Relaxed structures from a DFT study of interstitial Mo in BeO (P63mc)

They can include metastable forms and reference structures, such as a clean host or a free molecule. Learned potentials proposed many of the starting structures, and made any amorphous part.

A periodic cell (Be52MoO52, charge +2, net moment 2 μB), relaxed in r2SCAN with forces of up to 0.18 eV/Å left:
105
Lattice="6.7271 6.991 0 -2.6908 9.3213 0 4.0363 2.3303 8.741" pbc="T T T"
Be 1.35 3.897 0.023
Be -0.007 6.203 0.016
Be 2.665 6.226 0.016
Be 1.352 8.555 0.024
Be 3.984 8.579 0.024
Be 0.038 10.887 0.035
Be 2.687 10.882 0.024
Be 5.359 10.893 0.021
Be 1.335 13.197 0.024
Be 4.026 13.173 0.032
Mo 6.717 7.006 0.641
O -0.01 6.227 1.646
O 1.337 3.881 1.662
O 4.027 3.894 1.673
O 2.685 6.219 1.651
O 1.337 8.552 1.663
O 4.036 8.553 1.668
O -0.01 10.875 1.691
O 2.683 10.883 1.68
O 5.377 10.879 1.656
O 4.024 13.22 1.674
O 5.357 6.231 1.946
O -1.341 8.561 1.948
O 6.722 8.538 1.969
Be 2.679 3.121 2.196
Be 1.334 5.448 2.181
Be 4.007 5.446 2.22
Be 0.005 7.761 2.217
Be 2.678 7.766 2.186
Be 1.346 10.094 2.199
Be 4.037 10.111 2.195
Be 6.718 10.118 2.216
Be 2.679 12.437 2.196
Be 5.387 12.434 2.189
Be 5.282 7.817 2.402
Be -1.272 10.135 2.408
Be 4.031 14.691 2.366
O 1.335 5.45 3.826
O 2.687 7.77 3.83
O 5.381 12.434 3.833
O 2.687 3.107 3.882
O 4.005 5.433 3.891
O 0.012 7.749 3.872
O 1.342 10.103 3.888
O 4.032 10.101 3.859
O 6.717 10.13 3.864
O 2.683 12.428 3.881
O 5.342 7.788 3.969
O 8.094 7.785 3.997
O 4.028 14.735 3.951
Be 1.31 3.92 4.344
Be 4.026 3.907 4.337
Be 2.705 10.868 4.317
Be 2.662 6.223 4.362
Be 5.37 6.213 4.405
Be 1.34 8.505 4.352
Be 3.998 8.542 4.406
Be 6.7 8.585 4.402
Be 0.003 10.886 4.388
Be 5.391 10.897 4.36
Be 4.066 13.198 4.387
Be 6.726 13.202 4.378
Be 5.394 15.503 4.403
O 2.66 6.238 6.014
O 5.395 6.226 6.047
O 1.331 8.503 5.995
O 4.013 8.519 6.036
O 6.686 8.573 6.043
O 5.402 10.889 6.01
O 8.032 10.917 5.983
O 4.075 13.206 6.011
O 6.719 13.204 6.037
O 5.373 15.502 6.043
O 4.034 3.921 6.072
O 9.392 8.54 6.108
O 2.718 10.854 6.09
Be 2.612 3.186 6.374
Be 1.337 10.002 6.38
Be 2.754 12.487 6.381
Be 4.023 5.582 6.489
Be 7.915 7.684 6.476
Be 4.188 10.014 6.476
Be 2.667 7.763 6.576
Be 5.367 7.766 6.583
Be 6.725 10.121 6.568
Be 5.403 12.43 6.576
Be 8.05 12.455 6.565
Be 4.035 14.745 6.578
Be 6.712 14.733 6.575
Be 2.824 10.813 7.843
Be 9.27 8.511 7.878
Be 4.01 4.016 8.019
O 9.309 10.144 8.014
O 2.777 12.445 8.031
O 8.078 17.026 8.043
O 7.998 7.732 8.143
O 4.104 10.064 8.137
O 6.717 5.422 8.231
O 4.023 5.521 8.151
O 2.671 7.78 8.221
O 5.372 7.769 8.224
O 6.724 10.111 8.219
O 5.385 12.431 8.229
O 8.063 12.44 8.22
O 6.72 14.765 8.228

A periodic cell (Be52MoO52, charge -2), relaxed in r2SCAN with forces of up to 0.29 eV/Å left:
105
Lattice="6.7271 6.991 0 -2.6908 9.3213 0 4.0363 2.3303 8.741" pbc="T T T"
Be 1.383 3.913 0.001
Be 0.033 6.203 0.039
Be 1.382 8.536 0.039
Be -1.279 8.562 0.014
Be 0.021 10.865 0.04
Be 2.713 10.86 0.028
Be 5.404 10.867 0.029
Be 4.044 13.184 0.03
Be 4.071 8.516 0.053
Be 2.818 6.241 0.152
O 4.328 6.311 0.74
Mo 6.116 6.62 1.342
O 4.037 3.891 1.62
O -1.123 8.649 1.613
O 1.365 3.924 1.683
O -0.054 6.21 1.689
O 1.37 8.583 1.68
O 6.862 8.642 1.675
O 3.946 8.693 1.718
O 5.416 10.84 1.689
O 0.05 10.922 1.695
O 2.67 10.897 1.677
O 4.078 13.003 1.693
O 2.462 6.302 1.827
Be 4.097 5.551 2.108
Be 2.719 3.161 2.19
Be 0.051 7.773 2.191
Be 1.355 10.113 2.205
Be 6.787 10.13 2.214
Be 4.004 10.178 2.234
Be 2.65 12.429 2.193
Be 5.417 12.355 2.232
Be 1.29 5.457 2.263
Be 2.665 7.799 2.261
Be -1.263 10.127 2.256
Be 5.205 8.076 2.45
Be 4.025 14.37 2.464
Be 5.492 6.308 3.55
O 4.024 5.464 3.847
O 0.057 7.744 3.832
O 2.713 3.131 3.855
O 1.339 5.438 3.909
O 2.708 7.813 3.913
O 8.101 7.769 3.889
O 1.357 10.105 3.865
O 6.764 10.13 3.857
O 4.028 10.152 3.893
O 2.693 12.43 3.858
O 5.417 12.385 3.89
O 5.348 7.964 4.008
O 4.15 14.592 3.99
Be 5.415 15.463 4.345
Be 1.367 3.907 4.392
Be 4.08 3.962 4.364
Be 2.736 6.23 4.383
Be 1.358 8.54 4.394
Be 6.732 8.589 4.407
Be 0.027 10.902 4.376
Be 2.689 10.899 4.398
Be 5.409 10.863 4.417
Be 6.746 13.193 4.415
Be 4.011 8.595 4.501
Be 4.063 13.126 4.484
O 5.428 15.422 5.922
O 4.092 3.919 6.003
O 1.355 8.525 6.028
O 6.735 8.585 6.001
O 9.445 8.558 6.021
O 2.706 10.875 6.041
O 8.087 10.89 6.021
O 2.712 6.222 6.056
O 4.026 8.564 6.113
O 5.404 10.863 6.059
O 4.061 13.144 6.087
O 6.749 13.181 6.06
O 5.432 6.24 6.193
Be 8.013 7.653 6.325
Be 2.738 3.189 6.484
Be 4.113 5.492 6.549
Be 1.38 10.069 6.529
Be 4.03 14.753 6.548
Be 2.707 7.759 6.602
Be 5.425 7.75 6.609
Be 4.059 10.097 6.604
Be 6.758 10.09 6.59
Be 2.705 12.431 6.576
Be 5.407 12.408 6.608
Be 8.107 12.428 6.589
Be 6.74 14.734 6.564
O 7.957 7.465 7.802
O 9.464 10.205 8.066
O 8.077 17.026 8.132
O 6.732 5.367 8.24
O 4.056 5.469 8.237
O 2.708 7.757 8.242
Be 9.136 8.479 8.168
O 4.071 10.094 8.228
O 6.748 10.118 8.22
O 2.722 12.435 8.201
O 5.406 12.412 8.245
O 8.094 12.43 8.241
O 6.754 14.714 8.213
O 5.418 7.803 8.282
Be 4.093 3.943 8.717
Be 5.374 15.484 8.682

A periodic cell (Be52MoO52, charge -3, net moment 1 μB), relaxed in r2SCAN with forces of up to 0.29 eV/Å left:
105
Lattice="6.7271 6.991 0 -2.6908 9.3213 0 4.0363 2.3303 8.741" pbc="T T T"
Be 1.381 3.913 0
Be 0.031 6.206 0.035
Be 1.385 8.559 0.032
Be 0.015 10.879 0.037
Be 2.737 10.855 0.023
Be 5.39 10.857 0.024
Be 4.05 13.234 0.061
Be 2.764 6.275 0.156
Be 4.089 8.24 0.186
O 4.199 6.702 0.679
Mo 6.135 6.44 1.295
O 3.997 3.884 1.616
O -1.093 8.658 1.581
O 6.812 8.653 1.646
O 1.349 3.916 1.682
O -0.053 6.21 1.691
O 1.39 8.565 1.683
O 5.427 10.84 1.692
O 0.028 10.923 1.691
O 2.651 10.876 1.677
O 4.077 12.91 1.718
O 2.458 6.251 1.844
O 3.987 8.706 1.796
Be 4.139 5.571 2.071
Be 2.694 3.155 2.188
Be 0.043 7.774 2.184
Be -1.317 10.103 2.217
Be 1.34 10.098 2.196
Be 6.773 10.123 2.202
Be 4.016 10.181 2.238
Be 5.427 12.343 2.238
Be 2.623 12.403 2.172
Be 1.275 5.439 2.275
Be 2.695 7.778 2.27
Be 5.313 8.029 2.411
Be 3.887 14.242 2.496
Be 5.459 6.298 3.543
O 0.044 7.748 3.836
O 2.685 12.431 3.848
O 2.705 3.125 3.854
O 1.325 5.435 3.917
O 4.009 5.467 3.856
O 2.704 7.804 3.919
O 8.086 7.76 3.87
O 1.352 10.099 3.858
O 6.762 10.121 3.858
O 4.031 10.159 3.899
O 5.42 12.39 3.899
O 5.369 7.951 4.003
O 4.126 14.591 3.998
Be 5.395 15.467 4.345
Be 1.359 3.904 4.394
Be 4.076 3.967 4.352
Be 2.728 6.225 4.393
Be 1.354 8.537 4.396
Be 6.74 8.578 4.418
Be 0.017 10.887 4.367
Be 2.689 10.9 4.389
Be 5.409 10.865 4.413
Be 6.742 13.198 4.427
Be 4.024 8.589 4.478
Be 4.061 13.124 4.494
O 5.423 15.447 5.942
O 4.102 3.925 5.979
O 1.358 8.527 6.026
O 9.452 8.548 6.008
O 6.752 8.579 6.019
O 2.722 10.89 6.016
O 5.404 10.875 6.041
O 8.085 10.893 6.008
O 2.711 6.224 6.059
O 4.033 8.566 6.101
O 4.064 13.153 6.09
O 6.747 13.192 6.067
O 5.433 6.246 6.194
Be 8.042 7.668 6.387
Be 2.745 3.191 6.457
Be 1.407 10.078 6.539
Be 4.112 5.494 6.551
Be 2.709 7.761 6.614
Be 5.426 7.754 6.607
Be 4.069 10.101 6.592
Be 6.754 10.108 6.584
Be 2.704 12.438 6.573
Be 5.41 12.417 6.613
Be 8.11 12.423 6.63
Be 6.747 14.746 6.579
Be 4.03 14.762 6.555
O 8.006 7.496 7.886
O 9.509 10.241 7.999
O 1.543 10.029 8.098
O 6.739 5.385 8.236
O 4.065 5.476 8.229
O 2.726 7.756 8.248
O 4.113 10.097 8.212
O 6.682 10.156 8.173
O 2.728 12.446 8.194
O 5.399 12.435 8.244
O 8.095 12.459 8.243
O 6.766 14.733 8.219
O 5.419 7.802 8.281
Be 9.081 8.579 8.252
Be 4.067 3.937 8.706
Be 2.805 10.882 8.719
Be 5.401 15.493 8.706

A periodic cell (Be52MoO52, charge -1, net moment 1 μB), relaxed in r2SCAN with forces of up to 0.18 eV/Å left:
105
Lattice="6.7271 6.991 0 -2.6908 9.3213 0 4.0363 2.3303 8.741" pbc="T T T"
Be 1.37 3.969 0
Be -0.035 6.228 0.011
Be 1.442 8.535 0.029
Be 0.101 10.926 0.05
Be 2.708 10.861 0.019
Be 5.361 10.911 0.007
Be 3.966 13.234 0.014
Be 0.339 1.872 0.091
Be -0.887 8.627 0.21
Mo 6.581 6.888 0.65
O 4.021 3.868 1.646
O 1.379 3.974 1.649
O 2.654 6.211 1.643
O 7.01 8.784 1.642
O -0.005 6.238 1.657
O 1.572 8.524 1.659
O 4.129 8.528 1.656
O -0.685 8.806 1.7
O 2.74 10.858 1.663
O 5.398 10.906 1.65
O 0.143 10.989 1.665
O 3.991 13.165 1.681
O 5.146 6.072 1.971
Be 2.704 3.136 2.189
Be 3.891 5.349 2.247
Be 1.328 5.478 2.186
Be 2.805 7.745 2.191
Be 1.395 10.082 2.181
Be 4.079 10.082 2.184
Be 6.761 10.196 2.205
Be 2.672 12.402 2.192
Be 5.358 12.467 2.188
Be 5.306 7.59 2.301
Be 0.203 7.758 2.252
Be -1.249 10.132 2.253
Be 3.849 14.707 2.28
O 2.671 3.107 3.843
O 1.325 5.455 3.833
O 2.727 7.745 3.848
O 1.352 10.077 3.84
O 4.037 10.091 3.845
O 6.71 10.122 3.833
O 5.37 12.428 3.846
O 3.958 5.389 3.928
O 0.035 7.735 3.869
O 5.374 7.771 3.892
O 8.067 7.77 3.868
O 2.669 12.41 3.855
O 4.026 14.713 3.901
Be 1.319 3.906 4.34
Be 6.714 8.558 4.343
Be -0.01 10.864 4.342
Be 5.38 15.507 4.325
Be 4.019 3.863 4.399
Be 2.665 6.206 4.405
Be 5.354 6.186 4.37
Be 1.365 8.517 4.367
Be 4.034 8.544 4.395
Be 2.685 10.861 4.375
Be 5.37 10.881 4.372
Be 4.024 13.179 4.397
Be 6.714 13.196 4.389
O 8.014 10.914 5.944
O 4.033 3.877 6.038
O 2.665 6.217 6.044
O 5.367 6.213 6.025
O 1.335 8.496 5.979
O 4.007 8.545 6.032
O 9.359 8.526 5.954
O 6.679 8.56 5.985
O 2.671 10.859 6.037
O 5.361 10.877 6.015
O 4.027 13.182 6.038
O 6.706 13.193 6.032
O 5.364 15.5 5.988
Be 2.63 3.139 6.431
Be 7.966 7.712 6.435
Be 4.018 5.447 6.541
Be 5.349 7.774 6.546
Be 1.306 10.046 6.483
Be 6.713 10.106 6.538
Be 4.018 14.742 6.546
Be 2.662 7.772 6.572
Be 4.028 10.095 6.559
Be 2.681 12.41 6.576
Be 5.374 12.416 6.572
Be 8.052 12.427 6.563
Be 6.709 14.742 6.561
O 9.15 10.06 7.938
O 7.741 16.898 7.991
O 7.866 7.686 8.101
Be 9.148 8.488 8.124
O 6.708 5.444 8.197
O 4.042 5.544 8.177
O 2.65 7.803 8.217
O 5.334 7.797 8.193
O 4.138 10.076 8.184
O 6.718 10.092 8.183
O 5.415 12.41 8.223
O 8.079 12.431 8.212
O 2.814 12.501 8.207
O 6.673 14.701 8.212
Be 6.668 8.556 8.733
Be 8.084 10.857 8.722
Be 5.356 15.519 8.737

A periodic cell (Be52MoO52, charge +6), relaxed in r2SCAN with forces of up to 0.29 eV/Å left:
105
Lattice="6.7271 6.991 0 -2.6908 9.3213 0 4.0363 2.3303 8.741" pbc="T T T"
Be 5.4 6.198 0.048
Be -1.321 8.524 0.041
Be 0.019 10.853 0.042
Be 1.332 13.196 0.043
Be 4.057 8.547 0.056
Be 1.369 8.55 0.059
Be 2.676 10.877 0.055
Be 0.103 2.958 1.206
Be 1.476 5.491 1.175
Be 5.317 12.569 1.215
O 2.749 6.226 1.596
O 6.754 8.486 1.6
O 5.477 10.917 1.649
O 4.015 13.241 1.599
O 1.32 3.915 1.74
O 4.033 3.88 1.688
O 0.033 6.143 1.744
O 5.396 6.212 1.7
O -1.316 8.52 1.685
O 1.363 8.523 1.696
O 4.066 8.555 1.705
O 0.007 10.88 1.681
O 2.728 10.874 1.692
Be 2.793 3.049 2.242
Be 4.06 5.423 2.205
Be 2.702 7.76 2.206
Be 5.395 7.758 2.205
Be 0.024 7.85 2.242
Be -1.314 10.087 2.205
Be 1.363 10.093 2.207
Be 3.983 10.057 2.24
Be 2.71 12.422 2.2
Be 4.053 14.772 2.209
Mo 6.779 11.653 3.009
O 2.722 12.425 3.85
O 2.735 3.081 3.878
O 4.046 5.432 3.896
O 2.708 7.749 3.893
O 0.012 7.783 3.88
O 5.392 7.762 3.919
O 8.079 7.775 3.852
O 1.364 10.085 3.854
O 4.041 10.075 3.892
O 4.047 14.75 3.88
O 1.354 5.411 4.003
O 6.74 10.112 3.985
O 5.417 12.402 3.987
Be 5.401 6.193 4.34
Be 4.087 3.859 4.396
Be 2.804 6.261 4.434
Be 6.76 8.43 4.421
Be 4.033 8.523 4.371
Be 1.369 8.576 4.402
Be 0.036 10.82 4.399
Be 2.654 10.881 4.394
Be 3.94 13.254 4.429
Be 5.378 15.568 4.393
Be 5.17 10.778 4.642
Be 1.594 3.708 4.654
Be 6.67 13.474 4.661
O 6.759 8.55 6.047
O 9.433 8.537 6.032
O 2.7 10.881 6.028
O 4.063 13.185 6.037
O 5.405 15.533 6.027
O 4.046 3.86 6.053
O 2.696 6.202 6.091
O 1.347 8.543 6.059
O 5.386 10.87 6.133
O 8.101 10.858 6.133
O 6.731 13.216 6.142
O 5.388 6.202 6.208
O 4.039 8.536 6.209
Be 5.453 7.794 6.429
Be 4.006 5.362 6.485
Be 2.624 7.756 6.492
Be 4.155 14.695 6.549
Be 2.733 3.044 6.636
Be 8.128 7.751 6.576
Be 1.356 10.12 6.566
Be 6.746 10.091 6.64
Be 3.999 10.196 6.614
Be 2.714 12.412 6.578
Be 8.055 12.408 6.63
Be 6.725 14.804 6.638
Be 5.376 12.434 6.675
Be 5.451 6.17 8.042
Be 4.06 8.586 8.082
O 6.766 5.404 8.198
O 8.123 7.745 8.21
O 4.053 10.11 8.229
O 6.758 10.122 8.24
O 9.413 10.062 8.241
O 2.733 12.389 8.211
O 8.072 12.421 8.247
O 6.702 14.759 8.239
O 8.085 17.119 8.209
O 4.05 5.405 8.315
O 2.687 7.773 8.316
O 5.422 7.765 8.303
O 5.395 12.419 8.274
Be 9.37 13.165 8.536
Be 4.061 3.639 8.699
Be 6.952 8.647 8.698
Be 7.887 15.653 8.701

A periodic cell (Be52MoO52, charge -3, net moment 1 μB), relaxed in r2SCAN with forces of up to 0.13 eV/Å left:
105
Lattice="6.7271 6.991 0 -2.6908 9.3213 0 4.0363 2.3303 8.741" pbc="T T T"
Be -0.027 1.562 0.038
Be 0.022 6.203 0.047
Be 5.419 6.192 0.024
Be 4.046 8.536 0.031
Be -1.28 8.589 0.043
Be 5.383 10.87 0.043
Be 1.397 13.123 0.047
Be 1.283 3.939 0.084
Be 2.787 6.076 0.052
Be 4.132 13.243 0.094
Be 1.656 8.26 0.246
Be -0.141 11.11 0.226
Be 1.293 10.047 1.305
O 1.309 3.896 1.723
O 4.047 3.866 1.716
O 2.757 6.147 1.703
O 0.016 6.187 1.708
O 5.409 6.202 1.684
O 4.051 8.512 1.705
O 6.699 8.541 1.694
O -1.31 8.57 1.687
O 2.739 10.859 1.688
O 5.381 10.861 1.706
O 4.099 13.224 1.747
O 1.415 8.364 1.802
O -0.114 10.965 1.819
Be 1.392 5.416 2.199
Be 4.088 5.395 2.236
Be 0.027 7.774 2.23
Be 5.389 7.753 2.23
Be 3.997 10.072 2.218
Be 6.721 10.088 2.232
Be 2.683 12.363 2.177
Be 5.403 12.407 2.233
Be 4.076 14.776 2.213
Be 2.688 3.125 2.286
Be 2.741 7.71 2.304
Be -1.349 10.123 2.259
O 1.447 5.389 3.789
O 0.002 7.776 3.832
O 2.647 12.375 3.797
O 4.053 14.781 3.827
O 2.697 3.114 3.913
O 4.093 5.417 3.885
O 2.722 7.717 3.922
O 5.393 7.755 3.883
O 8.055 7.793 3.866
O 4.022 10.051 3.851
O 6.741 10.081 3.859
O 5.41 12.408 3.887
O 1.328 10.06 4.031
Be 6.88 13.214 4.24
Be 3.947 13.197 4.263
Be 1.355 3.863 4.416
Be 4.046 3.859 4.409
Be 2.743 6.178 4.435
Be 4.042 8.514 4.429
Be 6.736 8.539 4.438
Be 1.339 8.558 4.438
Be 0.037 10.845 4.403
Be 2.641 10.817 4.371
Be 5.368 10.805 4.393
Be 5.401 15.573 4.385
Be 5.426 6.2 4.45
O 7.054 13.184 5.745
O 3.824 13.185 5.789
O 5.352 10.652 5.942
O 5.415 15.716 5.935
O 4.004 3.878 6.05
Be 5.521 12.904 5.986
O 2.765 6.175 6.066
O 5.411 6.21 6.078
O 1.363 8.517 6.115
O 4.026 8.474 6.06
O 6.733 8.537 6.072
O 9.434 8.573 6.094
O 2.682 10.839 6.056
O 8.075 10.836 6.054
Be 2.656 12.407 6.535
Be 2.688 3.099 6.603
Be 4.088 5.429 6.603
Be 2.687 7.728 6.609
Be 5.406 7.741 6.602
Be 8.096 7.798 6.578
Be 4.02 10.027 6.552
Be 1.356 10.072 6.591
Be 6.694 10.11 6.631
Be 8.107 12.385 6.568
Be 4.199 14.688 6.684
Be 6.678 14.73 6.688
O 5.456 13.88 7.102
Mo 4.917 12.031 7.79
O 8.147 7.691 8.243
O 4.037 10.014 8.235
O 8.162 12.411 8.216
O 2.602 12.466 8.219
O 4.031 5.447 8.262
O 2.744 7.751 8.271
O 5.387 7.782 8.264
O 6.907 9.875 8.279
O 9.433 10.089 8.255
O 8.131 17.114 8.268
O 6.606 5.605 8.374
O 6.906 14.845 8.411
Be 6.707 13.155 8.733

A periodic cell (Be52MoO52, charge -4), relaxed in r2SCAN with forces of up to 0.21 eV/Å left:
105
Lattice="6.7271 6.991 0 -2.6908 9.3213 0 4.0363 2.3303 8.741" pbc="T T T"
Be 1.199 8.579 0.006
Be 0.024 10.909 -0.001
Be 1.29 13.279 0.004
Be 3.199 6.662 0.228
Be 5.275 10.184 0.216
Mo 5.025 7.937 1.157
O 0.377 1.637 1.423
O 5.502 5.822 1.397
O 3.272 8.992 1.518
O 2.484 11.131 1.539
O 1.307 3.924 1.638
O 3.944 3.981 1.636
O -0.056 6.233 1.625
O -1.418 8.534 1.595
O 1.02 8.66 1.551
O 0.027 10.936 1.639
O 4.065 13.153 1.625
O 2.541 6.203 1.681
O 5.413 10.933 1.692
Be 2.658 3.162 2.125
Be 1.273 5.45 2.124
Be 4.071 5.636 2.108
Be -0.067 7.78 2.111
Be 6.699 9.998 2.124
Be -1.278 10.091 2.106
Be 1.38 10.123 2.069
Be 5.368 12.415 2.121
Be 2.63 12.518 2.109
Be 4.053 14.698 2.114
Be 3.075 7.635 2.281
Be 4.377 9.794 2.284
Be 5.209 7.86 3.038
O 2.678 3.127 3.809
O 1.316 5.445 3.837
O 4.044 5.468 3.842
O -0.043 7.779 3.794
O 8.063 7.772 3.799
O 1.354 10.107 3.774
O 5.372 12.438 3.815
O 2.68 12.463 3.79
O 4.016 14.761 3.807
O 2.663 7.776 3.894
O 4.033 10.116 3.887
O 6.742 10.083 3.859
Be 4.03 3.909 4.303
Be 1.314 8.553 4.295
Be 0.012 10.873 4.288
Be 2.681 10.901 4.28
Be 4.032 13.208 4.319
Be 6.703 13.224 4.324
Be 5.354 15.544 4.328
Be 1.343 3.902 4.356
Be 2.673 6.222 4.36
O 5.443 7.739 4.399
Be 5.381 10.891 4.35
Be 5.383 6.129 4.488
Be 3.94 8.599 4.503
Be 6.809 8.588 4.488
O 4.055 3.898 5.925
O 1.307 8.541 5.944
O 2.676 10.897 5.939
O 6.725 17.834 5.91
O 2.682 6.222 5.991
O 5.362 10.909 5.975
O 8.088 10.895 6.019
O 4.04 13.221 5.959
O 6.693 13.243 5.952
O 5.341 15.55 5.968
O 5.378 6.139 6.088
O 3.969 8.591 6.077
O 6.779 8.606 6.09
Be 2.748 3.074 6.487
Be 8.065 7.783 6.54
Be 1.357 10.08 6.474
Be 2.706 12.431 6.487
Be 5.37 12.455 6.525
Be 8.049 12.484 6.515
Be 6.699 14.797 6.516
Be 4.006 5.435 6.552
Be 2.654 7.769 6.61
Be 5.364 7.778 6.606
Be 4.006 10.126 6.553
Be 6.701 10.137 6.557
Be 4.027 14.753 6.579
O 9.818 9.856 7.965
O 4.033 5.405 8.127
O 8.062 7.764 8.113
O 3.98 10.108 8.149
O 6.518 10.194 8.102
O 2.833 12.407 8.094
O 5.355 12.495 8.135
O 7.915 12.604 8.075
O 6.668 14.859 8.134
O 8.148 16.994 8.071
O 6.712 5.459 8.198
O 5.254 7.718 8.154
O 2.653 7.824 8.155
Be 4.213 3.892 8.592
Be 9.485 8.363 8.573
Be 5.317 6.268 8.719
Be 3.989 8.498 8.682
Be 2.672 10.858 8.673
Be 7.572 11.202 8.739
Be 6.647 13.355 8.733
Be 8.102 15.49 8.7

A periodic cell (Be52MoO52, charge -4), relaxed in r2SCAN with forces of up to 0.14 eV/Å left:
105
Lattice="6.7271 6.991 0 -2.6908 9.3213 0 4.0363 2.3303 8.741" pbc="T T T"
Be -0.016 1.549 0.043
Be 2.783 6.098 0.039
Be 0.008 6.22 0.029
Be 5.4 6.177 0.032
Be -1.329 8.548 0.039
Be 1.387 13.128 0.027
Be 1.318 3.946 0.062
Be 4.118 8.519 0.069
Be 5.428 10.873 0.069
Be 4.088 13.204 0.065
Be 1.756 8.378 0.244
Be -0.141 11.117 0.198
Be 1.26 10.07 1.277
O 2.735 10.85 1.648
O 1.323 3.889 1.705
O 4.048 3.855 1.704
O 2.757 6.139 1.709
O 0.011 6.192 1.698
O 5.408 6.191 1.697
O 4.068 8.508 1.723
O 6.703 8.537 1.693
O -1.32 8.554 1.683
O 5.394 10.868 1.722
O 4.081 13.203 1.726
O 1.434 8.365 1.784
O -0.111 10.959 1.788
Be 1.388 5.411 2.194
Be 4.085 5.383 2.241
Be 0.038 7.775 2.21
Be 3.991 10.071 2.214
Be 6.73 10.086 2.243
Be 2.683 12.349 2.179
Be 4.072 14.751 2.231
Be 2.69 3.12 2.284
Be 2.744 7.696 2.306
Be 5.398 7.745 2.251
Be -1.351 10.113 2.252
Be 5.399 12.415 2.254
O 1.434 5.379 3.779
O 0.007 7.781 3.811
O 8.053 7.794 3.844
O 3.992 10.046 3.826
O 2.65 12.36 3.788
O 4.064 14.766 3.844
O 2.689 3.109 3.903
O 4.091 5.402 3.885
O 2.716 7.706 3.919
O 5.386 7.745 3.879
O 6.738 10.081 3.854
O 5.415 12.42 3.912
O 1.31 10.062 4.01
Be 6.864 13.234 4.254
Be 4.045 3.849 4.426
Be 1.336 3.857 4.431
Be 2.741 6.17 4.441
Be 4.04 8.51 4.428
Be 1.339 8.564 4.438
Be 0.02 10.842 4.408
Be 2.622 10.818 4.366
Be 5.347 10.801 4.384
Be 3.963 13.178 4.384
Be 5.412 15.577 4.385
Be 5.432 6.191 4.46
Be 6.731 8.541 4.48
O 7.296 13.323 5.731
O 3.571 13.245 5.84
O 5.263 10.57 5.882
O 5.494 15.742 5.916
O 4.009 8.456 6.049
O 6.725 8.457 6.045
O 2.636 10.845 6.044
O 3.9 3.874 6.066
O 2.849 6.183 6.079
O 5.415 6.222 6.076
O 1.394 8.561 6.109
O 9.411 8.588 6.09
O 8.058 10.88 6.06
Be 6.136 12.69 6.344
Be 3.969 10 6.532
Be 2.539 12.396 6.535
Be 4.126 5.419 6.605
Be 2.695 7.732 6.603
Be 5.431 7.765 6.58
Be 8.054 7.814 6.559
Be 1.325 10.083 6.585
Be 9.345 10.086 6.608
Be 8.242 12.398 6.595
Be 4.127 14.578 6.605
Be 6.643 14.782 6.631
Be 6.528 10.667 6.874
O 5.424 13.821 6.886
Mo 4.856 12.028 7.74
O 3.932 10.009 8.186
O 2.587 12.428 8.223
O 4.072 5.438 8.273
O 6.639 5.589 8.329
O 2.728 7.738 8.271
O 8.135 7.691 8.251
O 5.386 7.802 8.267
O 6.954 9.903 8.344
O 9.448 10.07 8.27
O 8.242 12.395 8.261
O 6.852 14.798 8.337
O 8.082 17.087 8.27
Be 6.714 13.082 8.679

A periodic cell (Be52MoO52, charge -3, net moment 1 μB), relaxed in r2SCAN with forces of up to 0.11 eV/Å left:
105
Lattice="6.7271 6.991 0 -2.6908 9.3213 0 4.0363 2.3303 8.741" pbc="T T T"
Be 1.196 8.561 0.017
Be 0.037 10.899 0.002
Be 2.616 10.995 0.012
Be 1.3 13.273 0.007
Be 3.207 6.65 0.221
Mo 5.024 7.965 1.174
O 0.344 1.658 1.412
O 5.507 5.849 1.404
O 3.322 9.054 1.46
O 1.316 3.924 1.636
O 3.949 3.985 1.637
O -0.061 6.216 1.627
O -1.406 8.54 1.599
O 1.071 8.626 1.576
O 0.013 10.922 1.638
O 5.404 10.888 1.641
O 2.47 11.131 1.554
O 4.067 13.148 1.627
O 2.549 6.205 1.672
Be 2.668 3.155 2.131
Be 1.285 5.449 2.129
Be 4.067 5.626 2.112
Be -0.061 7.777 2.125
Be 6.729 10.024 2.119
Be -1.302 10.102 2.109
Be 1.364 10.124 2.087
Be 5.364 12.395 2.146
Be 2.623 12.517 2.123
Be 4.059 14.702 2.122
Be 3.03 7.673 2.247
Be 4.35 9.812 2.33
Be 5.132 7.808 3.047
O 2.676 3.124 3.808
O 1.318 5.442 3.833
O 4.045 5.471 3.837
O -0.044 7.771 3.801
O 8.051 7.772 3.798
O 1.345 10.104 3.785
O 6.731 10.084 3.844
O 5.373 12.423 3.81
O 2.679 12.463 3.796
O 4.017 14.757 3.809
O 2.659 7.786 3.885
O 4.023 10.122 3.898
Be 4.029 3.908 4.301
Be 2.674 6.224 4.345
Be 1.307 8.551 4.299
Be 0.002 10.871 4.292
Be 2.667 10.906 4.292
Be 4.033 13.203 4.324
Be 6.705 13.217 4.33
Be 5.354 15.541 4.331
Be 1.34 3.895 4.351
O 5.417 7.727 4.402
Be 5.379 10.886 4.364
Be 5.387 6.116 4.5
Be 3.928 8.603 4.518
Be 6.789 8.578 4.471
O 4.058 3.898 5.925
O 2.673 10.892 5.95
O 6.725 17.831 5.919
O 2.683 6.217 5.985
O 1.313 8.529 5.959
O 5.355 10.896 5.981
O 8.081 10.881 6.015
O 4.049 13.213 5.963
O 6.7 13.225 5.963
O 5.348 15.542 5.974
O 5.385 6.129 6.095
O 3.953 8.583 6.097
O 6.772 8.591 6.082
Be 2.749 3.073 6.482
Be 4.015 5.423 6.539
Be 8.066 7.777 6.538
Be 1.353 10.078 6.475
Be 6.692 10.117 6.544
Be 2.711 12.427 6.483
Be 5.374 12.443 6.53
Be 8.053 12.456 6.503
Be 6.697 14.783 6.519
Be 2.645 7.756 6.577
Be 5.37 7.766 6.602
Be 3.999 10.123 6.56
Be 4.038 14.744 6.579
O 9.821 9.895 7.97
O 4.011 5.423 8.131
O 8.075 7.764 8.117
O 6.498 10.165 8.094
O 2.84 12.406 8.096
O 5.371 12.471 8.147
O 7.976 12.557 8.088
O 6.682 14.833 8.143
O 8.155 16.978 8.079
O 6.72 5.45 8.203
O 2.646 7.713 8.193
O 5.253 7.709 8.154
O 3.968 10.082 8.166
Be 4.235 3.895 8.573
Be 9.49 8.385 8.578
Be 5.349 6.262 8.718
Be 4.026 8.508 8.705
Be 2.671 10.858 8.684
Be 7.538 11.159 8.702
Be 9.372 13.127 8.736
Be 8.073 15.496 8.717
